Relaxed structures: TiC

Biaxial strain was applied to TiC in the (111) plane. Positive strain is tensile. The atoms and the rest of the lattice relaxed, so that the only stress is the imposed one.

TiC (Fm-3m), +1% biaxial strain in the (111) plane, relaxed in PBEsol (VASP):
{"group": "R-3m", "cell": {"a": 3.067, "c": 7.392}, "sites": [["C", "3b", 0, 0, 0.5], ["Ti", "3a", 0, 0, 0]]}

TiC (Fm-3m), +2% biaxial strain in the (111) plane, relaxed in PBEsol (VASP):
{"group": "R-3m", "cell": {"a": 3.097, "c": 7.346}, "sites": [["C", "3b", 0, 0, 0.5], ["Ti", "3a", 0, 0, 0]]}

TiC (Fm-3m), +3% biaxial strain in the (111) plane, relaxed in PBEsol (VASP):
{"group": "R-3m", "cell": {"a": 3.128, "c": 7.301}, "sites": [["C", "3b", 0, 0, 0.5], ["Ti", "3a", 0, 0, 0]]}

TiC (Fm-3m), +3% biaxial strain in the (111) plane, other dimensions held, relaxed in PBEsol (VASP):
{"group": "R-3m", "cell": {"a": 3.128, "c": 7.438}, "sites": [["C", "3b", 0, 0, 0.5], ["Ti", "3a", 0, 0, 0]]}
